Relaxed structures: Zr3GeO8

In Zr3GeO8, one Zr atom in 6 (4-fold site) was replaced by Ti or La. All runs used one cell of 24 atoms, in which the atoms and the lattice relaxed.

Ti substituting for Zr (4-fold site) in Zr3GeO8 (I-42m), 1 in 6, relaxed in r2SCAN (VASP):
24
Lattice="-2.4861 2.4826 -5.2565 -2.4861 2.4826 5.2565 4.984 4.9768 0" pbc="T T T"
O 1.174 5.931 -4.377
O -1.175 3.982 -4.308
Zr 0.003 2.485 -2.625
Zr -2.483 4.968 -2.597
O 0.912 6.064 -1.757
O -0.936 3.971 -1.669
O 1.498 3.646 -0.927
O -3.423 3.676 -0.894
O -1.544 6.26 -0.894
O 3.492 6.302 -0.927
Ge -2.462 2.493 0.005
Ge 2.468 2.478 0.005
Zr 0.013 5.013 -0.004
Zr 0.005 9.9 -0.004
O -1.305 3.471 0.949
O 1.33 6.5 0.88
O -3.98 4.017 1.687
O 1.098 4.067 1.737
O -0.986 5.92 1.687
O 3.892 5.881 1.737
Ti 2.495 4.974 2.602
Zr 0.009 7.456 2.607
O 1.592 6.366 3.499
O -1.544 3.483 3.588

Ti substituting for Zr (4-fold site) in Zr3GeO8 (I-42m), 1 in 6, relaxed in PBEsol (Quantum ESPRESSO):
24
Lattice="-2.4775 2.476 -5.2252 -2.4775 2.476 5.2252 4.9622 4.9592 0" pbc="T T T"
O -1.177 3.964 -4.272
O 1.172 5.915 -4.339
Zr 0.002 2.478 -2.606
Zr -2.476 4.954 -2.584
O -0.94 3.955 -1.65
O 0.912 6.046 -1.74
O 1.483 3.637 -0.933
O -3.421 3.667 -0.902
O -1.531 6.24 -0.902
O 3.483 6.277 -0.933
Ge -2.454 2.487 0.004
Ge 2.457 2.469 0.004
Zr 0.012 4.996 -0.004
Zr -0.001 9.87 -0.004
O 1.316 6.475 0.886
O -1.297 3.468 0.953
O -3.961 4.003 1.669
O 1.097 4.051 1.72
O -0.99 5.904 1.669
O 3.869 5.864 1.72
Ti 2.483 4.957 2.593
Zr 0.005 7.433 2.59
O 1.577 6.345 3.485
O -1.534 3.477 3.575

La substituting for Zr (4-fold site) in Zr3GeO8 (I-42m), 1 in 6, spin-polarized, relaxed in r2SCAN (VASP):
24
Lattice="-2.5415 2.5692 -5.2845 -2.5415 2.5692 5.2845 5.1321 5.1875 0" pbc="T T T"
O 1.152 6.155 -4.351
O -0.921 3.931 -4.334
Zr -2.529 5.151 -2.623
La 0.037 7.745 -2.619
O -0.935 4.214 -1.729
O 1.186 5.99 -1.527
O -1.357 1.7 -0.927
O 1.381 3.463 -0.927
O -3.583 3.726 -0.94
O -1.475 6.576 -0.94
Zr 0.027 0.057 -0.012
Ge -2.548 2.629 0.019
Zr -0.003 5.106 -0.012
Ge -2.511 7.673 0.019
O 1.463 6.765 0.934
O -1.596 3.802 0.951
O -0.879 1.162 1.531
O 0.903 4.001 1.531
O -0.888 6.106 1.729
O 0.961 9.383 1.729
Zr -2.529 5.151 2.631
Zr 0.037 7.745 2.55
O -1.582 3.518 3.555
O 1.429 6.929 3.758

La substituting for Zr (4-fold site) in Zr3GeO8 (I-42m), 1 in 6, spin-polarized, relaxed in PBEsol (Quantum ESPRESSO):
24
Lattice="-2.5371 2.5568 -5.2568 -2.5371 2.5568 5.2568 5.1097 5.149 0" pbc="T T T"
O -0.928 3.908 -4.3
O 1.152 6.131 -4.321
Zr -2.528 5.122 -2.603
La 0.027 7.697 -2.609
O -0.943 4.181 -1.71
O 1.17 5.966 -1.516
O -1.357 1.671 -0.94
O 1.375 3.46 -0.94
O -3.578 3.715 -0.943
O -1.479 6.53 -0.943
Zr 0.025 0.049 -0.007
Ge -2.543 2.606 0.015
Zr -0.007 5.082 -0.007
Ge -2.514 7.639 0.015
O 1.438 6.706 0.936
O -1.592 3.781 0.957
O -0.883 1.161 1.517
O 0.9 3.971 1.517
O -0.9 6.079 1.712
O 0.953 9.315 1.712
Zr -2.528 5.122 2.615
Zr 0.027 7.697 2.554
O -1.576 3.507 3.547
O 1.42 6.871 3.741
